Tetragonal ZrTi2Al2 from first principles

The starting structure is a calculated one from the Alexandria database (agm002955277).

How was it computed?
Our DFT code relaxed the cell in r2SCAN, with our DFT code's soft PAW datasets, plane waves to 500 eV, Gaussian smearing of 0.1 eV. A copy was also relaxed with the hybrid HSE06 (our DFT code) and PBEsol (our DFT code).

Computing times, on virtual CPUs of a shared AMD EPYC server
Method | k-points | One run
r2SCAN (our DFT code) | 5×5×11 | 41 s on 1 CPU
r2SCAN (VASP) | 5×5×11 | not given
PBEsol (our DFT code) | 5×5×11 | 22 s on 1 CPU
r2SCAN+SOC (our DFT code) | 5×5×11 | 64 s on 4 CPUs
HSE06 (our DFT code) | 5×5×10 | 37 s on 6 CPUs
One run is the wall time to compute the 10-atom cell from scratch, at fixed geometry with those k-points, plus any analysis of its bands, orbitals and charges, which differs between methods.

HSE06 tends to make a metal's bands too wide and its moments too large, so a GGA is often nearer to measurement. The density of states is a broadened average over interpolated bands, and can be 20% or more from the value at the Fermi level itself.

Where are the atoms?
The crystal is tetragonal (P4/mbm). Its primitive cell in extended XYZ format, in Å:
10
Lattice="7.4936 0 0 0 7.4936 0 0 0 3.1737" pbc="T T T"
Al 2.836 6.583 0
Al 4.658 0.911 0
Al 0.911 2.836 0
Al 6.583 4.658 0
Ti 1.316 5.063 1.587
Ti 6.178 2.431 1.587
Ti 2.431 1.316 1.587
Ti 5.063 6.178 1.587
Zr 0 0 0
Zr 3.747 3.747 0

What is known of its stability?
At 0 K, PBEsol finds an imaginary vibration in a supercell of 160 atoms, which may only come from too few k-points, though HSE06 finds no imaginary vibration at the zone centre.

What does the calculation predict?
Property | r2SCAN | HSE06 | PBEsol
Formation energy (eV/atom) | −0.361 | −0.349 | −0.323
Volume per atom (Å³) | 17.82 | 17.68 | 17.43
Bulk modulus (GPa) | n/a | n/a | 116
Density of states at E_F (states/eV per atom) | 1.00 | 0.81 | 1.03
Shear modulus (GPa) | n/a | n/a | 75
Debye temperature from elasticity (K) | n/a | n/a | 513

It has no band gap in r2SCAN, and the states at the Fermi level are mainly Ti d and Zr d. It has none in HSE06 either.